Relaxed structures: Ti8O13

In Ti8O13, every Ti atom was replaced by Zr or Hf. Each began in the structure of Ti8O13, and the atoms and the lattice relaxed within its symmetry.

Ti8O13 (R-3), relaxed in PBE (VASP):
{"group": "R-3", "cell": {"a": 7.78, "c": 14.057}, "sites": [["O", "3a", 0, 0, 0], ["O", "18f", 0.0313, 0.2145, 0.1736], ["O", "18f", 0.0803, 0.2441, 0.6632], ["Ti", "6c", 0, 0, 0.2781], ["Ti", "18f", 0.0257, 0.2319, 0.9163]]}

Hf8O13 (R-3), held on the lattice of Ti8O13, relaxed in PBE (VASP):
{"group": "R-3", "cell": {"a": 7.78, "c": 14.057}, "sites": [["Hf", "6c", 0, 0, 0.279], ["Hf", "18f", 0.0382, 0.2355, 0.9153], ["O", "3a", 0, 0, 0], ["O", "18f", 0.0527, 0.2304, 0.1772], ["O", "18f", 0.0572, 0.2426, 0.6606]]}
